Magnetic moments of Nb3Cr2Ga11Al2 (Cmmm)

The starting structure is that of Nb5Ga13 (Cmmm), with the Nb on one of its sites replaced by Cr, and the Ga on one of its sites replaced by Al.

VASP relaxed the atoms and the lattice in PBE, with PBE PAW potentials (Al, Cr_pv, Ga_d, Nb_pv), a 520 eV cutoff, Gaussian smearing of 0.1 eV and 7×7×7 k-points along the computed cell's own vectors. The spins are collinear and spin–orbit coupling is left out, so no moment has an orbital part. An atom's moment is the part within a sphere round it, so the atoms' moments needn't add up to the cell's. In a test, such moments on V to Ni lay typically 0.2 to 0.4 μB from measured ordered moments. In a test, a search of spin orders like the one below ended with antiparallel spins for three in four known antiferromagnets, and with parallel ones for seven in eight ferromagnets.

Computing times, on virtual CPUs of a shared server
Method | k-points | Work | Runs | Total CPU time
PBE (VASP) | 7×7×7 | 1 cell of 18 atoms, relaxed | 6 | 18 h
A total includes any relaxation, mostly from another method's geometry, and further runs for band edges, spin states, other properties or references, whose cells and meshes can differ.

The PBE formation energy is against the pure elements, each relaxed by the same method, and has no fitted corrections. In a test on known compounds, such values lay typically 0.05 eV per atom from measured enthalpies, and over 0.18 in one case of ten. It doesn't show whether the crystal is stable against other compounds.

The crystal is orthorhombic (Cmmm). Its 18-atom cell in JSON:
{"lattice_angstrom": [[0.0, 0.0, -3.7872], [-3.8023, 0.0, 0.0], [-1.9012, 19.5811, 0.0]], "species": ["Al", "Al", "Cr", "Cr", "Ga", "Ga", "Ga", "Ga", "Ga", "Ga", "Ga", "Ga", "Ga", "Ga", "Ga", "Nb", "Nb", "Nb"], "fractional": [[0.0, 0.8292, 0.3417], [0.0, 0.1708, 0.6583], [0.0, 0.2793, 0.4413], [0.0, 0.7207, 0.5587], [0.5, 0.4431, 0.1138], [0.5, 0.5569, 0.8862], [0.5, 0.3292, 0.3416], [0.5, 0.6708, 0.6584], [0.5, 0.2274, 0.5451], [0.5, 0.0, 0.0], [0.0, 0.9431, 0.1137], [0.0, 0.0569, 0.8863], [0.0, 0.616, 0.768], [0.0, 0.384, 0.232], [0.5, 0.7726, 0.4549], [0.5, 0.1127, 0.7747], [0.5, 0.8873, 0.2253], [0.0, 0.5, 0.0]]}

Spin moments in μB, in the same order of atoms:
PBE: −0.03 0.03 2.27 −2.27 0.00 0.00 −0.04 0.04 0.05 0.00 0.00 0.00 0.01 −0.01 −0.05 0.06 −0.06 0.00

Net spin moment of the 18-atom cell: PBE gives 0.00 μB
Formation energy: PBE gives −0.211 eV/atom
Volume: PBE gives 15.66 Å³ per atom

In PBE the state given has antiparallel spins that cancel, and no gap or one of under 0.1 eV. Its spins started with sizes of 3 μB on Cr. The crystal was first relaxed from a start with parallel spins, and one other pattern of signs was then tried at that geometry. That lay 6 meV per atom of Cr below the first state, so it was relaxed in its turn and is the one given. The first had parallel spins, with a net moment of 3.91 μB for this cell. So small a difference leaves the true order open. The relaxation kept the symmetry of the atoms and their starting spins. Any distortions of under 0.02 Å were then averaged out.